Sn2ZrPbO6 (P4mm)

This crystal was built from Sn2TiPbO6 (P4mm; itself made from PbTiO3 by substitution) by replacing Ti by Zr.

How was it computed?
We optimised the atoms and lattice with plane-wave r2SCAN in VASP, keeping the symmetry. We then ran G0W0@r2SCAN (VASP) on the result. For comparison we relaxed it with PBEsol (VASP).

Computing times, on virtual CPUs of a shared Intel Xeon server
Method | k-points | One run
r2SCAN (VASP) | 8×8×4 | 3 min on 2 CPUs
PBEsol (VASP) | 8×8×4 | 3.2 min on 1 CPU
HSE06 (VASP) | 8×8×4 | 23 min on 16 CPUs
G0W0@r2SCAN (VASP) | 5×5×2 | 1.8 h on 16 CPUs
QSGW (VASP) | 3×3×1 | 32 min on 8 CPUs
G0W0+BSE (VASP) | 9×9×4 | 51 min on 16 CPUs
One run is the wall time to compute the 10-atom cell from scratch, at fixed geometry with those k-points, plus any analysis of its bands, orbitals and charges, which differs between methods. HSE06 (VASP) takes its exact exchange from every second k-point along each axis. The time of a method with +BSE in its name includes its semilocal bands and screening, but not the run whose gap it borrows.

A machine-learned potential finds that this structure, once disturbed, distorts and gains at least 31 meV per atom. The G0W0@r2SCAN k-mesh misses a band edge, which was reached by a step of 0.19 eV along the r2SCAN bands. Spin-orbit coupling is left out of the properties listed below, though the crystal holds Pb.

Where are the atoms?
The crystal is tetragonal, P4mm (No. 99), with a = 4.121 Å, c = 8.330 Å. Its sites are O 2c (0, 1/2, 0.278), 1b (1/2, 1/2, 0.001), 2c (0, 1/2, 0.778), 1b (1/2, 1/2, 0.505); Zr 1b (1/2, 1/2, 0.240); Sn 1b (1/2, 1/2, 0.743), 1a (0, 0, 0.448); Pb 1a (0, 0, 0.950).

What does the calculation predict?
Band gap (eV): r2SCAN gives 2.14, G0W0@r2SCAN gives 2.72, PBEsol gives 1.76
Formation energy (eV/atom): r2SCAN gives −2.113, PBEsol gives −1.997
Volume per atom (Å³): r2SCAN gives 14.15, PBEsol gives 14.02
Harmonic-mean electron mass (m_e): r2SCAN gives 0.356

In r2SCAN the gap is indirect; the valence edge is mainly O p and Sn s; the conduction edge is mainly Sn p and Pb p. QSGW tends to overestimate gaps. The self-consistent QSGW in the program VASP gives a band gap of 3.60 eV. Excitons were added by the Bethe-Salpeter equation (G0W0+BSE, in VASP), on r2SCAN bands moved rigidly to the gap of G0W0@r2SCAN. The equation's k-mesh and limited bands can put its refractive index 5% off, or 10% near the absorption edge. Too narrow a borrowed gap puts the excitons too low by as much, and an index too high. In G0W0+BSE, the mean refractive index at 589 nm is 2.54.

What is known of its stability?
At 0 K, the machine-learned potential MACE-MPA-0 finds it unstable, with imaginary vibration at the zone centre (down to 122i cm⁻¹).